Relaxed structures: TmPd2Sn

In TmPd2Sn, one Sn atom in 8 was replaced by Sb or Bi. All runs used one cell of 32 atoms, in which the atoms and the lattice relaxed.

TmPd2Sn (Fm-3m), spin-polarized, relaxed in PBEsol:
{"group": "Fm-3m", "cell": {"a": 6.668}, "sites": [["Pd", "8c", 0.25, 0.25, 0.25], ["Sn", "4b", 0, 0, 0.5], ["Tm", "4a", 0, 0, 0]]}

TmPd2Sn (Fm-3m), spin-polarized, relaxed in r2SCAN:
{"group": "Fm-3m", "cell": {"a": 6.718}, "sites": [["Pd", "8c", 0.25, 0.25, 0.25], ["Sn", "4b", 0, 0, 0.5], ["Tm", "4a", 0, 0, 0]]}

Sb substituting for Sn in TmPd2Sn (Fm-3m), 1 in 8, spin-polarized, relaxed in PBEsol:
{"group": "Fm-3m", "cell": {"a": 13.338}, "sites": [["Pd", "32f", 0.1247, 0.1247, 0.1247], ["Pd", "32f", 0.1265, 0.1265, 0.3735], ["Sb", "4b", 0, 0, 0.5], ["Sn", "4a", 0, 0, 0], ["Sn", "24d", 0, 0.25, 0.25], ["Tm", "8c", 0.25, 0.25, 0.25], ["Tm", "24e", 0, 0, 0.2507]]}
